Relaxed structures: Ag2CuAl2

The outermost plane of Ag on both faces of a (001) film of Ag2CuAl2 was replaced by Ni, Pt or Au. The film has 10 atoms in its cell. They relaxed, at the in-plane lattice that an earlier step gave it.

A (001) film of Ag2CuAl2, about 9 Å thick ({110} on the underlying tetragonal axes), relaxed in PBE (GPAW):
10
Lattice="4.8192 -0.0381 0 -1.518 3.5493 0 0 0 21.1795" pbc="T T F"
Ag 0.513 2.319 6.702
Al 2.941 3.357 7.301
Cu 2.293 0.981 8.168
Al -0.265 1.986 9.241
Ag 2.115 3.004 10.034
Ag 1.209 0.517 11.146
Al 3.589 1.535 11.939
Cu 1.031 2.54 13.012
Al 0.383 0.164 13.878
Ag 2.811 1.202 14.477

A (001) film of Ag2CuAl2, about 9 Å thick ({110} on the underlying tetragonal axes), with Ni for the outermost Ag, relaxed in PBE (GPAW):
10
Lattice="4.8192 -0.0381 0 -1.518 3.5493 0 0 0 20.7746" pbc="T T F"
Ni 0.604 2.358 7.004
Al 3.271 3.498 7.044
Cu 2.602 1.113 7.677
Al -0.214 2.008 9.12
Ag 2.129 3.01 9.726
Ag 1.195 0.511 11.049
Al 3.538 1.513 11.654
Cu 0.722 2.408 13.098
Al 0.053 0.023 13.731
Ni 2.72 1.163 13.77

A (001) film of Ag2CuAl2, about 9 Å thick ({110} on the underlying tetragonal axes), with Pt for the outermost Ag, relaxed in PBE (GPAW):
10
Lattice="4.8192 -0.0381 0 -1.518 3.5493 0 0 0 20.7746" pbc="T T F"
Pt 0.368 2.257 6.789
Al 2.902 3.34 6.802
Cu 2.444 1.045 7.839
Al -0.245 1.995 9.082
Ag 2.127 3.009 9.792
Ag 1.197 0.512 10.982
Al 3.569 1.526 11.692
Cu 0.88 2.476 12.936
Al 0.422 0.181 13.973
Pt 2.956 1.264 13.986

A (001) film of Ag2CuAl2, about 9 Å thick ({110} on the underlying tetragonal axes), with Au for the outermost Ag, relaxed in PBE (GPAW):
10
Lattice="4.8192 -0.0381 0 -1.518 3.5493 0 0 0 20.7746" pbc="T T F"
Au 0.458 2.295 6.649
Al 2.919 3.348 6.774
Cu 2.507 1.072 7.832
Al -0.24 1.996 9.086
Ag 2.125 3.008 9.771
Ag 1.199 0.513 11.004
Al 3.564 1.524 11.688
Cu 0.817 2.449 12.943
Al 0.405 0.173 14.001
Au 2.866 1.226 14.125
